Relaxed structures: Mg3Cd3S5Se

In Mg3Cd3S5Se, one Mg atom in 6 (site 3 of 3) was replaced by Al, Ag or Bi. All runs used one cell of 24 atoms, in which the atoms and the lattice relaxed.

Mg3Cd3S5Se (Pm), relaxed in r2SCAN+rVV10:
{"group": "Pm", "cell": {"a": 7.081, "b": 4.095, "c": 10.049, "beta": 90.09}, "sites": [["Cd", "1a", 0.3281, 0, 0.657], ["Cd", "1a", 0.9987, 0, 0.0028], ["Cd", "1b", 0.839, 0.5, 0.6581], ["Mg", "1a", 0.6671, 0, 0.3338], ["Mg", "1b", 0.1662, 0.5, 0.3321], ["Mg", "1b", 0.5012, 0.5, 0.0147], ["S", "1a", 0.3325, 0, 0.4052], ["S", "1a", 0.6604, 0, 0.0903], ["S", "1a", 0.9991, 0, 0.7505], ["S", "1b", 0.1727, 0.5, 0.0893], ["S", "1b", 0.8339, 0.5, 0.4057], ["Se", "1b", 0.5012, 0.5, 0.7606]]}

Al substituting for Mg (site 3 of 3) in Mg3Cd3S5Se (Pm), 1 in 6, relaxed in r2SCAN:
24
Lattice="7.1045 4.1084 -0.0291 -7.1045 4.1084 0.0291 -0.041 -4.1084 10.1447" pbc="T T T"
Cd -0.005 0 0.025
Mg -3.559 2.037 0.193
Mg 3.546 2.071 0.164
S 1.224 2.056 0.926
S 4.692 4.108 0.918
S 1.224 6.16 0.926
S -2.412 4.108 1.045
Al -2.403 4.108 3.331
Mg 4.685 4.108 3.348
Mg 1.181 2.083 3.354
Mg 1.181 6.134 3.354
S 5.823 1.917 4.02
S -1.281 2.191 4.049
S 2.492 0 4.058
S 2.35 4.108 4.141
Cd 5.925 2.027 6.646
Cd 2.325 0 6.678
Cd -1.179 2.081 6.675
Cd 2.307 4.108 6.701
S -0.046 0 7.538
S -0.032 4.108 7.624
Se 3.548 2.06 7.744
Se -3.557 2.049 7.773
Cd -0.022 0 10.099

Al substituting for Mg (site 3 of 3) in Mg3Cd3S5Se (Pm), 1 in 6, relaxed in PBEsol:
24
Lattice="7.0785 4.0962 -0.0245 -7.0785 4.0962 0.0245 -0.0348 -4.0962 10.0304" pbc="T T T"
Cd -0.004 0 0.025
Mg -3.542 2.033 0.188
Mg 3.537 2.063 0.163
S 1.207 2.05 0.893
S 4.691 4.096 0.899
S 1.207 6.143 0.893
S -2.383 4.096 1.025
Mg 1.17 2.066 3.322
Al -2.388 4.096 3.32
Mg 4.686 4.096 3.329
Mg 1.17 6.127 3.322
S 2.472 0 4.026
S 5.812 1.922 4.001
S -1.267 2.174 4.026
S 2.341 4.096 4.084
Cd 2.314 0 6.61
Cd 5.911 2.021 6.587
Cd -1.167 2.075 6.611
Cd 2.295 4.096 6.612
S -0.045 0 7.456
S -0.027 4.096 7.531
Se 3.534 2.057 7.631
Se -3.545 2.04 7.656
Cd -0.014 0 9.996

Al substituting for Mg (site 3 of 3) in Mg3Cd3S5Se (Pm), 1 in 6, relaxed in r2SCAN+rVV10:
24
Lattice="7.0747 4.0933 -0.0303 -7.0747 4.0933 0.0303 -0.0428 -4.0933 10.0971" pbc="T T T"
Cd -0.009 0 0.024
Mg -3.545 2.03 0.195
Mg 3.53 2.063 0.164
S 1.214 2.05 0.918
S 4.672 4.093 0.914
S 1.214 6.137 0.918
S -2.401 4.093 1.04
Mg 1.172 2.07 3.341
Al -2.392 4.093 3.324
Mg 4.673 4.093 3.337
Mg 1.172 6.117 3.341
S 2.477 0 4.039
S 5.802 1.915 4.003
S -1.273 2.178 4.033
S 2.34 4.093 4.117
Cd 2.317 0 6.644
Cd 5.9 2.02 6.61
Cd -1.175 2.074 6.64
Cd 2.298 4.093 6.663
S -0.047 0 7.502
S -0.031 4.093 7.587
Se -3.541 2.041 7.738
Se 3.533 2.053 7.708
Cd -0.029 0 10.05

Ag substituting for Mg (site 3 of 3) in Mg3Cd3S5Se (Pm), 1 in 6, spin-polarized, relaxed in r2SCAN:
24
Lattice="7.1322 4.1147 0.0081 -7.1322 4.1147 -0.0081 0.0114 -4.1147 10.0578" pbc="T T T"
Cd -0.01 0 0.047
Cd -0.018 4.115 0.059
Mg -3.569 2.04 0.161
Mg 3.563 2.075 0.169
S -2.441 4.115 0.841
S 1.227 2.061 0.896
S 4.711 4.115 0.914
S 1.227 6.169 0.896
Mg 1.187 2.066 3.347
Mg 1.187 6.163 3.347
Mg -2.359 0 3.368
Ag -2.386 4.115 3.371
S 2.31 0 4.076
S -1.144 2.008 4.088
S 5.988 2.106 4.096
S 2.385 4.115 4.081
Cd 2.35 0 6.585
Cd -1.126 2.056 6.596
Cd 6.006 2.058 6.604
Cd 2.344 4.115 6.609
S 0.012 0 7.562
Se -3.539 2.061 7.638
Se 3.593 2.054 7.646
S 0.002 4.115 7.551

Ag substituting for Mg (site 3 of 3) in Mg3Cd3S5Se (Pm), 1 in 6, spin-polarized, relaxed in PBEsol:
24
Lattice="7.0555 4.0929 -0.0195 -7.0555 4.0929 0.0195 -0.0276 -4.0929 10.0214" pbc="T T T"
Cd -0.003 0 0.042
Cd -0.004 4.093 0.04
Mg -3.511 2.042 0.175
Mg 3.544 2.05 0.156
S -2.377 4.093 0.845
S 1.21 2.048 0.882
S 4.677 4.093 0.897
S 1.21 6.138 0.882
Mg 1.152 2.054 3.333
Ag -2.377 4.093 3.343
Mg 1.152 6.132 3.333
Mg -2.349 0 3.376
S 2.295 0 4.066
S -1.175 2.027 4.095
S 5.881 2.066 4.076
S 2.335 4.093 4.07
Cd 2.286 0 6.545
Cd -1.145 2.047 6.579
Cd 5.91 2.046 6.56
Cd 2.284 4.093 6.575
S -0.022 0 7.526
S -0.032 4.093 7.529
Se 3.517 2.041 7.595
Se -3.538 2.052 7.615

Ag substituting for Mg (site 3 of 3) in Mg3Cd3S5Se (Pm), 1 in 6, spin-polarized, relaxed in r2SCAN+rVV10:
24
Lattice="7.1005 4.0959 0.0154 -7.1005 4.0959 -0.0154 0.0216 -4.0959 10.03" pbc="T T T"
Cd -0.011 0 0.047
Cd -0.031 4.096 0.056
Mg -3.556 2.03 0.154
Mg 3.545 2.066 0.169
S -2.442 4.096 0.835
S 1.217 2.054 0.894
S 4.69 4.096 0.919
S 1.217 6.137 0.894
Mg 1.186 2.063 3.336
Mg 1.186 6.129 3.336
Mg -2.341 0 3.357
Ag -2.374 4.096 3.359
S 2.303 0 4.06
S -1.136 2.004 4.08
S 5.965 2.092 4.096
S 2.382 4.096 4.074
Cd 2.353 0 6.56
Cd -1.108 2.046 6.579
Cd 5.992 2.05 6.595
Cd 2.346 4.096 6.594
S 0.026 0 7.543
S 0.014 4.096 7.534
Se 3.587 2.043 7.63
Se -3.513 2.053 7.615

Bi substituting for Mg (site 3 of 3) in Mg3Cd3S5Se (Pm), 1 in 6, spin-polarized, relaxed in r2SCAN:
24
Lattice="7.2672 4.112 0.059 -7.2672 4.112 -0.059 0.0825 -4.112 10.216" pbc="T T T"
Cd 0.1 4.112 0.024
Cd 0.036 0 0.084
Mg 3.64 2.148 0.102
Mg 3.64 6.076 0.102
S -2.468 4.112 0.425
S 1.312 2.066 0.962
S 4.863 4.112 1.003
S 1.312 6.158 0.962
Bi -2.787 4.112 3.097
Mg 1.212 2.155 3.432
Mg 1.212 6.068 3.432
Mg -2.304 0 3.454
S 2.528 4.112 4.202
S 2.033 0 4.258
S -1.072 2.01 4.262
S 6.195 2.101 4.321
Cd -1.062 -2.071 6.784
Cd 2.398 0 6.77
Cd -1.062 2.071 6.784
Cd 2.46 4.112 6.765
S 0.069 0 7.723
Se 3.721 2.022 7.744
Se -3.546 2.09 7.685
S 0.115 4.112 7.744

Bi substituting for Mg (site 3 of 3) in Mg3Cd3S5Se (Pm), 1 in 6, spin-polarized, relaxed in PBEsol:
24
Lattice="7.2116 4.0975 0.0328 -7.2116 4.0975 -0.0328 0.0458 -4.0975 10.1328" pbc="T T T"
Cd 0.106 4.098 0.02
Cd 0.037 0 0.069
Mg 3.621 2.135 0.098
Mg 3.621 6.06 0.098
S -2.423 4.098 0.463
S 1.292 2.054 0.93
S 1.292 6.141 0.93
S 4.844 4.098 0.972
Bi -2.779 4.098 3.127
Mg -2.307 0 3.429
Mg 1.193 2.155 3.389
Mg 1.193 6.041 3.389
S 1.969 0 4.235
S -1.1 2.026 4.221
S 2.496 4.098 4.165
S 6.112 2.071 4.254
Cd -1.073 -2.067 6.735
Cd 2.35 0 6.723
Cd -1.073 2.067 6.735
Cd 2.418 4.098 6.704
Se -3.538 2.079 7.627
S 0.032 0 7.652
Se 3.673 2.019 7.66
S 0.09 4.098 7.668

Bi substituting for Mg (site 3 of 3) in Mg3Cd3S5Se (Pm), 1 in 6, spin-polarized, relaxed in r2SCAN+rVV10:
24
Lattice="7.241 4.0883 0.055 -7.241 4.0883 -0.055 0.0769 -4.0883 10.1775" pbc="T T T"
Cd 0.111 4.088 0.022
Cd 0.042 0 0.085
Mg 3.639 2.135 0.102
Mg 3.639 6.042 0.102
S -2.44 4.088 0.413
S 1.319 2.052 0.958
S 4.857 4.088 1.001
S 1.319 6.124 0.958
Bi -2.815 4.088 3.086
Mg -2.294 0 3.444
Mg 1.198 2.154 3.417
Mg 1.198 6.023 3.417
S -1.087 2.022 4.24
S 2.524 4.088 4.188
S 1.979 0 4.25
S 6.154 2.066 4.295
Cd 2.384 0 6.74
Cd 2.454 4.088 6.74
Cd -1.061 -2.063 6.758
Cd -1.061 2.063 6.758
S 0.063 0 7.692
Se 3.708 2.007 7.716
Se -3.532 2.081 7.661
S 0.119 4.088 7.718
